Relaxed structures: In3Ga2AlN6

In In3Ga2AlN6, every N atom was replaced by P or As. Each began in the structure of In3Ga2AlN6, and the atoms and the lattice relaxed within its symmetry.

In3Ga2AlN6 (P3m1), relaxed in PBEsol:
{"group": "P3m1", "cell": {"a": 3.339, "c": 16.44}, "sites": [["Al", "1b", "1/3", "2/3", 0.0143], ["Ga", "1b", "1/3", "2/3", 0.3196], ["Ga", "1c", "2/3", "1/3", 0.1654], ["In", "1b", "1/3", "2/3", 0.6678], ["In", "1c", "2/3", "1/3", 0.4868], ["In", "1c", "2/3", "1/3", 0.8491], ["N", "1b", "1/3", "2/3", 0.129], ["N", "1b", "1/3", "2/3", 0.4368], ["N", "1b", "1/3", "2/3", 0.7982], ["N", "1c", "2/3", "1/3", 0.2839], ["N", "1c", "2/3", "1/3", 0.6171], ["N", "1c", "2/3", "1/3", 0.982]]}

In3Ga2AlP6 (P3m1), relaxed in PBEsol:
{"group": "P3m1", "cell": {"a": 3.992, "c": 19.786}, "sites": [["Al", "1b", "1/3", "2/3", 0.009], ["Ga", "1b", "1/3", "2/3", 0.3242], ["Ga", "1c", "2/3", "1/3", 0.1671], ["In", "1b", "1/3", "2/3", 0.6675], ["In", "1c", "2/3", "1/3", 0.4915], ["In", "1c", "2/3", "1/3", 0.8437], ["P", "1b", "1/3", "2/3", 0.1293], ["P", "1b", "1/3", "2/3", 0.4435], ["P", "1b", "1/3", "2/3", 0.7954], ["P", "1c", "2/3", "1/3", 0.287], ["P", "1c", "2/3", "1/3", 0.6194], ["P", "1c", "2/3", "1/3", 0.9724]]}

In3Ga2AlAs6 (P3m1), relaxed in r2SCAN:
{"group": "P3m1", "cell": {"a": 4.151, "c": 20.591}, "sites": [["Al", "1b", "1/3", "2/3", 0.0085], ["As", "1b", "1/3", "2/3", 0.1288], ["As", "1b", "1/3", "2/3", 0.4442], ["As", "1b", "1/3", "2/3", 0.7953], ["As", "1c", "2/3", "1/3", 0.2872], ["As", "1c", "2/3", "1/3", 0.6197], ["As", "1c", "2/3", "1/3", 0.9719], ["Ga", "1b", "1/3", "2/3", 0.3248], ["Ga", "1c", "2/3", "1/3", 0.1671], ["In", "1b", "1/3", "2/3", 0.6674], ["In", "1c", "2/3", "1/3", 0.4919], ["In", "1c", "2/3", "1/3", 0.8432]]}
